Relaxed structures: In2SeS

In In2SeS, one S atom in 8 was replaced by N or P. All runs used one cell of 32 atoms, in which the atoms and the lattice relaxed.

In2SeS (P63mc), relaxed in r2SCAN+D3(BJ):
{"group": "P6_3mc", "cell": {"a": 3.945, "c": 16.716}, "sites": [["In", "2b", "1/3", "2/3", 0.1693], ["In", "2b", "1/3", "2/3", 0.336], ["S", "2b", "1/3", "2/3", 0.9033], ["Se", "2b", "1/3", "2/3", 0.5914]]}

In2SeS (P63mc), relaxed in rVV10:
{"group": "P6_3mc", "cell": {"a": 4.026, "c": 16.676}, "sites": [["In", "2b", "1/3", "2/3", 0.6623], ["In", "2b", "1/3", "2/3", 0.8322], ["S", "2b", "1/3", "2/3", 0.0938], ["Se", "2b", "1/3", "2/3", 0.4117]]}

N substituting for S in In2SeS (P63mc), 1 in 8, spin-polarized, relaxed in r2SCAN+D3(BJ):
{"group": "P3m1", "cell": {"a": 7.852, "c": 16.514}, "sites": [["In", "1a", 0, 0, 0.6683], ["In", "1a", 0, 0, 0.8366], ["In", "1b", "1/3", "2/3", 0.1709], ["In", "1b", "1/3", "2/3", 0.3388], ["In", "3d", 0.3075, 0.1538, 0.3435], ["In", "3d", 0.3317, 0.1659, 0.1732], ["In", "3d", 0.5001, 0.0002, 0.6663], ["In", "3d", 0.5002, 0.0004, 0.8352], ["N", "1a", 0, 0, 0.3777], ["S", "1b", "1/3", "2/3", 0.9036], ["S", "3d", 0.334, 0.167, 0.9042], ["S", "3d", 0.5004, 0.0008, 0.4051], ["Se", "1a", 0, 0, 0.0922], ["Se", "1b", "1/3", "2/3", 0.5877], ["Se", "3d", 0.3311, 0.1656, 0.5873], ["Se", "3d", 0.501, 0.0019, 0.0932]]}

N substituting for S in In2SeS (P63mc), 1 in 8, spin-polarized, relaxed in rVV10:
{"group": "P3m1", "cell": {"a": 8.019, "c": 16.462}, "sites": [["In", "1a", 0, 0, 0.6662], ["In", "1a", 0, 0, 0.8379], ["In", "1b", "1/3", "2/3", 0.1685], ["In", "1b", "1/3", "2/3", 0.3397], ["In", "3d", 0.304, 0.152, 0.3462], ["In", "3d", 0.3326, 0.1663, 0.1723], ["In", "3d", 0.5001, 0.0002, 0.6647], ["In", "3d", 0.5002, 0.0004, 0.837], ["N", "1a", 0, 0, 0.3824], ["S", "1b", "1/3", "2/3", 0.9066], ["S", "3d", 0.3337, 0.1668, 0.907], ["S", "3d", 0.5, 0, 0.4071], ["Se", "1a", 0, 0, 0.09], ["Se", "1b", "1/3", "2/3", 0.5846], ["Se", "3d", 0.3313, 0.1657, 0.584], ["Se", "3d", 0.5012, 0.0024, 0.0898]]}

P substituting for S in In2SeS (P63mc), 1 in 8, spin-polarized, relaxed in r2SCAN+D3(BJ):
{"group": "P3m1", "cell": {"a": 7.942, "c": 16.492}, "sites": [["In", "1a", 0, 0, 0.668], ["In", "1a", 0, 0, 0.8367], ["In", "1b", "1/3", "2/3", 0.1685], ["In", "1b", "1/3", "2/3", 0.3372], ["In", "3d", 0.3277, 0.1638, 0.3401], ["In", "3d", 0.3355, 0.1678, 0.1701], ["In", "3d", 0.5001, 0.0002, 0.6668], ["In", "3d", 0.5002, 0.0003, 0.836], ["P", "1a", 0, 0, 0.4068], ["S", "1b", "1/3", "2/3", 0.9028], ["S", "3d", 0.3336, 0.1668, 0.9033], ["S", "3d", 0.5001, 0.0002, 0.4028], ["Se", "1a", 0, 0, 0.0932], ["Se", "1b", "1/3", "2/3", 0.5893], ["Se", "3d", 0.3321, 0.166, 0.5894], ["Se", "3d", 0.5001, 0.0001, 0.0907]]}

P substituting for S in In2SeS (P63mc), 1 in 8, spin-polarized, relaxed in rVV10:
{"group": "P3m1", "cell": {"a": 8.095, "c": 16.48}, "sites": [["In", "1a", 0, 0, 0.6672], ["In", "1a", 0, 0, 0.8389], ["In", "1b", "1/3", "2/3", 0.1658], ["In", "1b", "1/3", "2/3", 0.3378], ["In", "3d", 0, 0.5, 0.6659], ["In", "3d", 0.321, 0.1605, 0.3414], ["In", "3d", 0.3348, 0.1674, 0.1685], ["In", "3d", 0.5001, 0.0002, 0.8382], ["P", "1a", 0, 0, 0.4147], ["S", "1b", "1/3", "2/3", 0.9062], ["S", "3d", 0.3337, 0.1668, 0.9065], ["S", "3d", 0.5004, 0.0008, 0.4035], ["Se", "1a", 0, 0, 0.0889], ["Se", "1b", "1/3", "2/3", 0.5864], ["Se", "3d", 0.3322, 0.1661, 0.5869], ["Se", "3d", 0.5005, 0.0009, 0.087]]}
